Relaxed structures: In3GaAs3Sb

In In3GaAs3Sb, every Ga atom was replaced by B or Al. Each began in the structure of In3GaAs3Sb, and the atoms and the lattice relaxed within its symmetry.

In3BAs3Sb (Pmm2), relaxed in PBEsol (our DFT code):
{"group": "Pmm2", "cell": {"a": 4.063, "b": 8.387, "c": 5.889}, "sites": [["As", "1c", 0.5, 0, 0.1689], ["As", "2g", 0, 0.2038, 0.7837], ["B", "1a", 0, 0, 0.9881], ["In", "1b", 0, 0.5, 0.9747], ["In", "2h", 0.5, 0.2066, 0.5034], ["Sb", "1d", 0.5, 0.5, 0.2942]]}

In3BAs3Sb (Pmm2), relaxed in HSE06 (our DFT code):
{"group": "Pmm2", "cell": {"a": 4.12, "b": 8.375, "c": 5.907}, "sites": [["As", "1c", 0.5, 0, 0.1729], ["As", "2g", 0, 0.2052, 0.7811], ["B", "1a", 0, 0, 0.9852], ["In", "1b", 0, 0.5, 0.9811], ["In", "2h", 0.5, 0.2092, 0.5052], ["Sb", "1d", 0.5, 0.5, 0.2883]]}

In3AlAs3Sb (Pmm2), relaxed in r2SCAN (our DFT code):
{"group": "Pmm2", "cell": {"a": 4.313, "b": 8.66, "c": 6.087}, "sites": [["Al", "1a", 0, 0, 0.0049], ["As", "1c", 0.5, 0, 0.2204], ["As", "2g", 0, 0.2299, 0.7613], ["In", "1b", 0, 0.5, 0.9751], ["In", "2h", 0.5, 0.2284, 0.508], ["Sb", "1d", 0.5, 0.5, 0.261]]}

In3AlAs3Sb (Pmm2), relaxed in PBEsol (our DFT code):
{"group": "Pmm2", "cell": {"a": 4.3, "b": 8.628, "c": 6.066}, "sites": [["Al", "1a", 0, 0, 0.0054], ["As", "1c", 0.5, 0, 0.2206], ["As", "2g", 0, 0.2305, 0.761], ["In", "1b", 0, 0.5, 0.9748], ["In", "2h", 0.5, 0.2284, 0.508], ["Sb", "1d", 0.5, 0.5, 0.2612]]}

In3AlAs3Sb (Pmm2), relaxed in BEEF-vdW (VASP):
{"group": "Pmm2", "cell": {"a": 4.386, "b": 8.817, "c": 6.202}, "sites": [["Al", "1a", 0, 0, 0.0039], ["As", "1c", 0.5, 0, 0.2181], ["As", "2g", 0, 0.2292, 0.762], ["In", "1b", 0, 0.5, 0.9765], ["In", "2h", 0.5, 0.2275, 0.5075], ["Sb", "1d", 0.5, 0.5, 0.2625]]}

In3AlAs3Sb (Pmm2), relaxed in LDA (CP2K):
{"group": "Pmm2", "cell": {"a": 4.27, "b": 8.562, "c": 6.022}, "sites": [["Al", "1a", 0, 0, 0.0055], ["As", "1c", 0.5, 0, 0.2204], ["As", "2g", 0, 0.2304, 0.7611], ["In", "1b", 0, 0.5, 0.9755], ["In", "2h", 0.5, 0.2288, 0.5078], ["Sb", "1d", 0.5, 0.5, 0.2609]]}
